Computed properties of Nb7Pt (R-3m)

The starting structure is a calculated one from the Alexandria database (agm005547734).

We optimised the atoms and lattice with plane-wave r2SCAN in our DFT code, keeping the symmetry. We then ran the hybrid HSE06 (our DFT code) on the result. For comparison we relaxed it with PBEsol (our DFT code) and the machine-learned potential SevenNet-l3i5.

Computing times, on virtual CPUs of a shared AMD EPYC server
Method | k-points | One run
r2SCAN (our DFT code) | 5×5×5 | 59 s on 1 CPU
r2SCAN (GPAW) | 5×5×5 | not given
PBEsol (our DFT code) | 5×5×5 | 31 s on 1 CPU
r2SCAN (our DFT code, second run) | 5×5×5 | 38 s on 1 CPU
HSE06 (our DFT code) | 5×5×5 | 46 s on 8 CPUs
HSEsol (our DFT code) | 5×5×5 | 46 s on 8 CPUs
SevenNet-l3i5 | n/a | under 1 s on 1 CPU
One run is the wall time to compute the 16-atom cell from scratch, at fixed geometry with those k-points, plus any analysis of its bands, orbitals and charges, which differs between methods.

HSE06 tends to make a metal's bands too wide and its moments too large, so a GGA is often nearer to measurement. The density of states is a broadened average over interpolated bands, and can be 20% or more from the value at the Fermi level itself.

Trigonal, R-3m (No. 166, hexagonal axes), with a = 9.324 Å, c = 11.190 Å
Nb 6c (0, 0, 0.1245), 18h (0.0035, 0.5017, 0.1251), 18h (0.3300, 0.1650, 0.0418)
Pt 6c (0, 0, 0.3672)

Formation energy (eV/atom): r2SCAN gives −0.225, PBEsol gives −0.205, SevenNet-l3i5 gives −0.133
Volume per atom (Å³): r2SCAN gives 17.55, PBEsol gives 17.11, SevenNet-l3i5 gives 18.12
Bulk modulus (GPa): PBEsol gives 201, SevenNet-l3i5 gives 186
Density of states within 0.4 eV of E_F (states/eV per atom): r2SCAN gives 0.79, HSE06 gives 0.62, PBEsol gives 0.82
Shear modulus (GPa): PBEsol gives 73, SevenNet-l3i5 gives 23
Debye temperature from elasticity (K): PBEsol gives 345, SevenNet-l3i5 gives 201
Highest phonon at Γ (cm⁻¹): PBEsol gives 249, SevenNet-l3i5 gives 206

It has no band gap in r2SCAN, and the states at the Fermi level are mainly Nb d. It has none in HSE06 or HSEsol either.

At 0 K, PBEsol finds no imaginary vibration at the zone centre.